Relaxed structures: ScPt6Al

One point defect at a time was put into ScPt6Al: Pt-on-Al antisite; Al-on-Sc antisite; B interstitial. The perfect cell has 32 atoms. Its lattice was held, and the atoms relaxed.

A neutral Pt-on-Al antisite in ScPt6Al (P4/mmm), 32-atom cell, relaxed in r2SCAN:
{"group": "I4/mmm", "cell": {"a": 7.889, "c": 15.662}, "sites": [["Al", "2b", 0, 0, 0.5], ["Al", "4c", 0, 0.5, 0], ["Pt", "2a", 0, 0, 0], ["Pt", "8f", 0.25, 0.25, 0.25], ["Pt", "8h", 0.2494, 0.2494, 0], ["Pt", "16n", 0, 0.2485, 0.3783], ["Pt", "16n", 0, 0.2536, 0.1234], ["Sc", "4d", 0, 0.5, 0.25], ["Sc", "4e", 0, 0, 0.2493]]}

A neutral Pt-on-Al antisite in ScPt6Al (P4/mmm), 32-atom cell, relaxed in PBEsol:
{"group": "I4/mmm", "cell": {"a": 7.844, "c": 15.592}, "sites": [["Al", "2b", 0, 0, 0.5], ["Al", "4c", 0, 0.5, 0], ["Pt", "2a", 0, 0, 0], ["Pt", "8f", 0.25, 0.25, 0.25], ["Pt", "8h", 0.2495, 0.2495, 0], ["Pt", "16n", 0, 0.2489, 0.3778], ["Pt", "16n", 0, 0.2528, 0.1236], ["Sc", "4d", 0, 0.5, 0.25], ["Sc", "4e", 0, 0, 0.2495]]}

A neutral Al-on-Sc antisite in ScPt6Al (P4/mmm), 32-atom cell, relaxed in r2SCAN:
{"group": "I4/mmm", "cell": {"a": 7.889, "c": 15.662}, "sites": [["Al", "2a", 0, 0, 0], ["Al", "4d", 0, 0.5, 0.25], ["Al", "4e", 0, 0, 0.2525], ["Pt", "8f", 0.25, 0.25, 0.25], ["Pt", "8h", 0.2459, 0.2459, 0], ["Pt", "16n", 0, 0.2477, 0.1278], ["Pt", "16n", 0, 0.251, 0.3722], ["Sc", "2b", 0, 0, 0.5], ["Sc", "4c", 0, 0.5, 0]]}

A neutral Al-on-Sc antisite in ScPt6Al (P4/mmm), 32-atom cell, relaxed in PBEsol:
{"group": "I4/mmm", "cell": {"a": 7.844, "c": 15.592}, "sites": [["Al", "2a", 0, 0, 0], ["Al", "4d", 0, 0.5, 0.25], ["Al", "4e", 0, 0, 0.2521], ["Pt", "8f", 0.25, 0.25, 0.25], ["Pt", "8h", 0.2466, 0.2466, 0], ["Pt", "16n", 0, 0.2481, 0.1273], ["Pt", "16n", 0, 0.251, 0.3726], ["Sc", "2b", 0, 0, 0.5], ["Sc", "4c", 0, 0.5, 0]]}

A neutral B interstitial in ScPt6Al (P4/mmm), 32-atom cell, relaxed in r2SCAN:
{"group": "I4mm", "cell": {"a": 7.889, "c": 15.662}, "sites": [["Al", "8c", 0.2456, 0.2456, 0.0013], ["B", "2a", 0, 0, 0.6333], ["Pt", "2a", 0, 0, 0.0035], ["Pt", "2a", 0, 0, 0.2537], ["Pt", "2a", 0, 0, 0.5], ["Pt", "2a", 0, 0, 0.7626], ["Pt", "4b", 0, 0.5, 0.0024], ["Pt", "4b", 0, 0.5, 0.2546], ["Pt", "8d", 0, 0.2482, 0.1255], ["Pt", "8d", 0, 0.2502, 0.3811], ["Pt", "8d", 0, 0.2518, 0.8826], ["Pt", "8d", 0, 0.2606, 0.6252], ["Sc", "8c", 0.2467, 0.2467, 0.255]]}

A neutral B interstitial in ScPt6Al (P4/mmm), 32-atom cell, relaxed in PBEsol:
{"group": "I4mm", "cell": {"a": 7.844, "c": 15.592}, "sites": [["Al", "8c", 0.246, 0.246, 0.0015], ["B", "2a", 0, 0, 0.633], ["Pt", "2a", 0, 0, 0.0034], ["Pt", "2a", 0, 0, 0.2538], ["Pt", "2a", 0, 0, 0.4998], ["Pt", "2a", 0, 0, 0.7625], ["Pt", "4b", 0, 0.5, 0.0024], ["Pt", "4b", 0, 0.5, 0.2547], ["Pt", "8d", 0, 0.2479, 0.1261], ["Pt", "8d", 0, 0.2502, 0.3806], ["Pt", "8d", 0, 0.2517, 0.882], ["Pt", "8d", 0, 0.2612, 0.6256], ["Sc", "8c", 0.247, 0.247, 0.255]]}
